Relaxed structures: GaBi

Films of GaBi with (110) faces were cut to different thicknesses. Each has the bulk's composition, and bare surfaces. The in-plane lattice was held at the bulk's, and all atoms relaxed.

GaBi (F-43m), relaxed in vdW-DF-cx (SIESTA):
{"group": "F-43m", "cell": {"a": 6.408}, "sites": [["Bi", "4a", 0, 0, 0], ["Ga", "4d", 0.25, 0.25, 0.75]]}

The (110) surface of GaBi (F-43m), 4.5 Å film, relaxed in PBEsol (VASP):
4
Lattice="6.3315 0 0 0 4.4771 0 0 0 15.2388" pbc="T T F"
Bi 3.407 2.239 6.183
Ga 4.507 0 7.307
Ga 1.341 2.239 7.932
Bi 0.242 0 9.056

The (110) surface of GaBi (F-43m), 4.5 Å film, relaxed in vdW-DF-cx (SIESTA):
4
Lattice="6.4074 0 0 0 4.5307 0 0 0 15.2388" pbc="T T F"
Bi 3.447 2.265 6.143
Ga 4.562 0 7.303
Ga 1.358 2.265 7.936
Bi 0.244 0 9.096

The (110) surface of GaBi (F-43m), 6.7 Å film, relaxed in PBEsol (VASP):
6
Lattice="6.3315 0 0 0 4.4771 0 0 0 17.4777" pbc="T T F"
Bi 3.105 2.239 6.233
Ga 4.478 0 7.012
Bi 0.264 0 8.739
Ga 1.982 2.239 8.739
Ga 4.478 0 10.465
Bi 3.105 2.239 11.245

The (110) surface of GaBi (F-43m), 6.7 Å film, relaxed in vdW-DF-cx (SIESTA):
6
Lattice="6.4074 0 0 0 4.5307 0 0 0 17.4777" pbc="T T F"
Bi 3.128 2.265 6.195
Ga 4.559 0 6.936
Bi 0.262 0 8.739
Ga 1.984 2.265 8.739
Ga 4.559 0 10.541
Bi 3.128 2.265 11.283

The (110) surface of GaBi (F-43m), 9.0 Å film, relaxed in PBEsol (VASP):
8
Lattice="6.3315 0 0 0 4.4771 0 0 0 19.7165" pbc="T T F"
Bi 3.14 2.239 6.182
Ga 4.425 0 7.087
Ga 1.768 2.239 8.565
Bi 0.164 0 8.854
Bi 3.33 2.239 10.862
Ga 4.934 0 11.152
Ga 1.259 2.239 12.63
Bi 6.306 0 13.535

The (110) surface of GaBi (F-43m), 9.0 Å film, relaxed in vdW-DF-cx (SIESTA):
8
Lattice="6.4074 0 0 0 4.5307 0 0 0 19.7165" pbc="T T F"
Bi 3.169 2.265 6.125
Ga 4.488 0 7.041
Ga 1.787 2.265 8.541
Bi 0.167 0 8.852
Bi 3.371 2.265 10.864
Ga 4.991 0 11.175
Ga 1.284 2.265 12.676
Bi 6.373 0 13.592

The (110) surface of GaBi (F-43m), 11.2 Å film, relaxed in PBEsol (VASP):
10
Lattice="6.3315 0 0 0 4.4771 0 0 0 21.9553" pbc="T T F"
Bi 3.064 2.239 6.235
Ga 4.396 0 7.04
Ga 1.77 2.239 8.657
Bi 0.161 0 8.759
Ga 4.867 0 10.978
Bi 3.26 2.239 10.978
Bi 0.161 0 13.197
Ga 1.77 2.239 13.298
Ga 4.396 0 14.915
Bi 3.064 2.239 15.721

The (110) surface of GaBi (F-43m), 11.2 Å film, relaxed in vdW-DF-cx (SIESTA):
10
Lattice="6.4074 0 0 0 4.5307 0 0 0 21.9553" pbc="T T F"
Bi 3.091 2.265 6.163
Ga 4.46 0 6.974
Ga 1.791 2.265 8.626
Bi 0.163 0 8.74
Ga 4.924 0 10.978
Bi 3.298 2.265 10.978
Bi 0.163 0 13.215
Ga 1.791 2.265 13.329
Ga 4.46 0 14.981
Bi 3.091 2.265 15.792
